Relaxed structures: Hf3Zr4N7

In Hf3Zr4N7, one N atom in 14 (site 2 of 3) was replaced by C, O or S. All runs used one cell of 28 atoms, in which the atoms and the lattice relaxed.

Hf3Zr4N7 (R3), relaxed in r2SCAN:
{"group": "R3", "cell": {"a": 8.529, "c": 7.91}, "sites": [["Hf", "9b", 0.1434, 0.7169, 0.9286], ["N", "3a", 0, 0, 0.4193], ["N", "9b", 0.0506, 0.2366, 0.0981], ["N", "9b", 0.1345, 0.7134, 0.4288], ["Zr", "3a", 0, 0, 0.9241], ["Zr", "9b", 0.0468, 0.2357, 0.5967]]}

Hf3Zr4N7 (R3), relaxed in PBEsol:
{"group": "R3", "cell": {"a": 8.472, "c": 7.859}, "sites": [["Hf", "9b", 0.1432, 0.7161, 0.9286], ["N", "3a", 0, 0, 0.4215], ["N", "9b", 0.05, 0.2369, 0.0975], ["N", "9b", 0.1365, 0.7133, 0.4287], ["Zr", "3a", 0, 0, 0.9256], ["Zr", "9b", 0.047, 0.2366, 0.5962]]}

Hf3Zr4N7 (R3), relaxed in r2SCAN+rVV10:
{"group": "R3", "cell": {"a": 8.511, "c": 7.894}, "sites": [["Hf", "9b", 0.1434, 0.7169, 0.9286], ["N", "3a", 0, 0, 0.4195], ["N", "9b", 0.0505, 0.2366, 0.098], ["N", "9b", 0.1347, 0.7134, 0.4288], ["Zr", "3a", 0, 0, 0.9242], ["Zr", "9b", 0.0468, 0.2357, 0.5967]]}

C substituting for N (site 2 of 3) in Hf3Zr4N7 (R3), 1 in 14, relaxed in r2SCAN:
{"group": "R3", "cell": {"a": 8.552, "c": 15.832}, "sites": [["C", "3a", 0, 0, 0.2116], ["Hf", "9b", 0.048, 0.2396, 0.6311], ["Hf", "9b", 0.0495, 0.2366, 0.1322], ["N", "3a", 0, 0, 0.7097], ["N", "9b", 0.0437, 0.2422, 0.8809], ["N", "9b", 0.0471, 0.2446, 0.381], ["N", "9b", 0.1466, 0.7185, 0.715], ["N", "9b", 0.1476, 0.7153, 0.2158], ["Zr", "3a", 0, 0, 0.4618], ["Zr", "3a", 0, 0, 0.9631], ["Zr", "9b", 0.1439, 0.7128, 0.4651], ["Zr", "9b", 0.1459, 0.7152, 0.9634]]}

C substituting for N (site 2 of 3) in Hf3Zr4N7 (R3), 1 in 14, relaxed in PBEsol:
{"group": "R3", "cell": {"a": 8.496, "c": 15.722}, "sites": [["C", "3a", 0, 0, 0.2122], ["Hf", "9b", 0.0479, 0.2392, 0.6311], ["Hf", "9b", 0.0493, 0.2373, 0.1319], ["N", "3a", 0, 0, 0.7107], ["N", "9b", 0.0444, 0.2411, 0.8809], ["N", "9b", 0.0472, 0.2432, 0.3809], ["N", "9b", 0.1463, 0.7179, 0.715], ["N", "9b", 0.1466, 0.7152, 0.2155], ["Zr", "3a", 0, 0, 0.4623], ["Zr", "3a", 0, 0, 0.9635], ["Zr", "9b", 0.1433, 0.713, 0.4648], ["Zr", "9b", 0.1449, 0.7151, 0.9638]]}

C substituting for N (site 2 of 3) in Hf3Zr4N7 (R3), 1 in 14, relaxed in r2SCAN+rVV10:
{"group": "R3", "cell": {"a": 8.534, "c": 15.798}, "sites": [["C", "3a", 0, 0, 0.2117], ["Hf", "9b", 0.0481, 0.2396, 0.6311], ["Hf", "9b", 0.0495, 0.2368, 0.1321], ["N", "3a", 0, 0, 0.7098], ["N", "9b", 0.0438, 0.2422, 0.8809], ["N", "9b", 0.0472, 0.2446, 0.381], ["N", "9b", 0.1466, 0.7184, 0.715], ["N", "9b", 0.1476, 0.7153, 0.2158], ["Zr", "3a", 0, 0, 0.4618], ["Zr", "3a", 0, 0, 0.9631], ["Zr", "9b", 0.1437, 0.7127, 0.4651], ["Zr", "9b", 0.1456, 0.7151, 0.9635]]}

O substituting for N (site 2 of 3) in Hf3Zr4N7 (R3), 1 in 14, relaxed in r2SCAN:
{"group": "R3", "cell": {"a": 8.53, "c": 15.839}, "sites": [["Hf", "9b", 0.0511, 0.2473, 0.1271], ["Hf", "9b", 0.0515, 0.2408, 0.6306], ["N", "3a", 0, 0, 0.7093], ["N", "9b", 0.0486, 0.2452, 0.3807], ["N", "9b", 0.0501, 0.2501, 0.8813], ["N", "9b", 0.1475, 0.7197, 0.215], ["N", "9b", 0.1488, 0.7176, 0.7169], ["O", "3a", 0, 0, 0.2094], ["Zr", "3a", 0, 0, 0.4629], ["Zr", "3a", 0, 0, 0.9611], ["Zr", "9b", 0.1372, 0.7129, 0.9683], ["Zr", "9b", 0.1453, 0.7138, 0.4657]]}

O substituting for N (site 2 of 3) in Hf3Zr4N7 (R3), 1 in 14, relaxed in PBEsol:
{"group": "R3", "cell": {"a": 8.469, "c": 15.743}, "sites": [["Hf", "9b", 0.05, 0.2463, 0.1276], ["Hf", "9b", 0.0504, 0.2399, 0.6306], ["N", "3a", 0, 0, 0.7107], ["N", "9b", 0.0479, 0.2435, 0.3807], ["N", "9b", 0.0493, 0.2467, 0.8812], ["N", "9b", 0.1465, 0.7189, 0.215], ["N", "9b", 0.1475, 0.7169, 0.7163], ["O", "3a", 0, 0, 0.2102], ["Zr", "3a", 0, 0, 0.4634], ["Zr", "3a", 0, 0, 0.9623], ["Zr", "9b", 0.1377, 0.7132, 0.9678], ["Zr", "9b", 0.1439, 0.7139, 0.4653]]}

O substituting for N (site 2 of 3) in Hf3Zr4N7 (R3), 1 in 14, relaxed in r2SCAN+rVV10:
{"group": "R3", "cell": {"a": 8.51, "c": 15.806}, "sites": [["Hf", "9b", 0.0512, 0.2472, 0.1272], ["Hf", "9b", 0.0516, 0.2408, 0.6306], ["N", "3a", 0, 0, 0.7094], ["N", "9b", 0.0487, 0.2453, 0.3807], ["N", "9b", 0.0501, 0.2499, 0.8813], ["N", "9b", 0.1475, 0.7196, 0.2151], ["N", "9b", 0.1487, 0.7176, 0.7169], ["O", "3a", 0, 0, 0.2094], ["Zr", "3a", 0, 0, 0.4628], ["Zr", "3a", 0, 0, 0.9613], ["Zr", "9b", 0.1375, 0.7129, 0.9682], ["Zr", "9b", 0.1452, 0.7138, 0.4657]]}

S substituting for N (site 2 of 3) in Hf3Zr4N7 (R3), 1 in 14, relaxed in r2SCAN:
{"group": "R3", "cell": {"a": 8.626, "c": 15.995}, "sites": [["Hf", "9b", 0.0473, 0.2388, 0.6302], ["Hf", "9b", 0.0522, 0.2564, 0.1241], ["N", "3a", 0, 0, 0.7097], ["N", "9b", 0.0445, 0.2444, 0.881], ["N", "9b", 0.0544, 0.245, 0.3795], ["N", "9b", 0.1481, 0.7154, 0.2153], ["N", "9b", 0.1539, 0.7248, 0.7169], ["S", "3a", 0, 0, 0.2132], ["Zr", "3a", 0, 0, 0.4621], ["Zr", "3a", 0, 0, 0.9626], ["Zr", "9b", 0.1279, 0.7158, 0.9713], ["Zr", "9b", 0.143, 0.7111, 0.4657]]}

S substituting for N (site 2 of 3) in Hf3Zr4N7 (R3), 1 in 14, relaxed in PBEsol:
{"group": "R3", "cell": {"a": 8.561, "c": 15.896}, "sites": [["Hf", "9b", 0.0468, 0.2381, 0.6303], ["Hf", "9b", 0.0513, 0.2558, 0.1247], ["N", "3a", 0, 0, 0.7107], ["N", "9b", 0.0447, 0.2423, 0.8811], ["N", "9b", 0.0535, 0.2431, 0.3795], ["N", "9b", 0.1469, 0.7151, 0.2151], ["N", "9b", 0.1527, 0.7233, 0.7166], ["S", "3a", 0, 0, 0.2131], ["Zr", "3a", 0, 0, 0.4627], ["Zr", "3a", 0, 0, 0.9633], ["Zr", "9b", 0.1284, 0.7156, 0.9707], ["Zr", "9b", 0.1424, 0.7112, 0.4654]]}

S substituting for N (site 2 of 3) in Hf3Zr4N7 (R3), 1 in 14, relaxed in r2SCAN+rVV10:
{"group": "R3", "cell": {"a": 8.605, "c": 15.961}, "sites": [["Hf", "9b", 0.0474, 0.2388, 0.6303], ["Hf", "9b", 0.0525, 0.2564, 0.1242], ["N", "3a", 0, 0, 0.7097], ["N", "9b", 0.0445, 0.2444, 0.881], ["N", "9b", 0.0544, 0.2449, 0.3795], ["N", "9b", 0.148, 0.7154, 0.2153], ["N", "9b", 0.1538, 0.7247, 0.717], ["S", "3a", 0, 0, 0.2131], ["Zr", "3a", 0, 0, 0.462], ["Zr", "3a", 0, 0, 0.9627], ["Zr", "9b", 0.1282, 0.7159, 0.9712], ["Zr", "9b", 0.143, 0.7111, 0.4657]]}
